Crystal record: WTeO6 (P21)

WTeO6 was derived from WMoO6 (P21; itself made from WO3 by substitution) by replacing Mo by Te.

How was it computed?
We optimised the atoms and lattice with plane-wave PBEsol in VASP, keeping the symmetry. We then ran the hybrid HSE06 (VASP) on the result. For comparison we relaxed it with the machine-learned potential PET-OMat-S.

Computing times, on virtual CPUs of a shared server
Method | k-points | One run
PBEsol (VASP) | 7×4×4 | 4.2 min on 2 CPUs
r2SCAN (VASP) | 7×4×4 | 3.4 min on 6 CPUs
HSE06 (VASP) | 4×2×2 | 3.9 min on 8 CPUs
PET-OMat-S | n/a | under 1 s on 1 CPU
One run is the wall time to compute the 16-atom cell from scratch, at fixed geometry with those k-points, plus any analysis of its bands, orbitals and charges, which differs between methods.

A machine-learned potential finds that this structure, once disturbed, distorts and gains at least 28 meV per atom. The relaxed crystal lies within 0.1 Å of the higher symmetry P2221. In a test of crystals so near a higher symmetry, about one in twenty had stopped over 1 meV per atom short of its minimum. Spin-orbit coupling is left out of the properties listed below, though the crystal holds Te and W.

Where are the atoms?
{"space_group": "P21 (No. 4)", "abc_angstrom": [3.837, 7.391, 7.417], "angles": [90, 90, 90], "sites": [["O", "2a", 0.4838, 0.2502, 0.0003], ["O", "2a", 0.4969, 0.2506, 0.5002], ["O", "2a", 0, 0.5006, 0.4244], ["O", "2a", 0.0059, 0.8099, 0.249], ["O", "2a", 0.0008, 0.4997, 0.048], ["O", "2a", 0.9941, 0.1913, 0.2497], ["Te", "2a", 0.0026, 0.7507, 0.4996], ["W", "2a", 0.0522, 0.7471, 0.0002]]}

What is known of its stability?
At 0 K, PET-OMat-S finds it unstable, with imaginary vibration in a supercell of 32 atoms (down to 150i cm⁻¹).

What does the calculation predict?
Property | Method and value
Band gap (eV) | PBEsol gives 0.47, HSE06 gives 1.72
Formation energy (eV/atom) | PBEsol gives −1.531
Volume per atom (Å³) | PBEsol gives 13.15, PET-OMat-S gives 13.59
Bulk modulus (GPa) | PET-OMat-S gives 123
Harmonic-mean electron mass (m_e) | PBEsol gives 0.556

In PBEsol the gap is indirect; the valence edge is mainly O p; the conduction edge is mainly O p and Te s.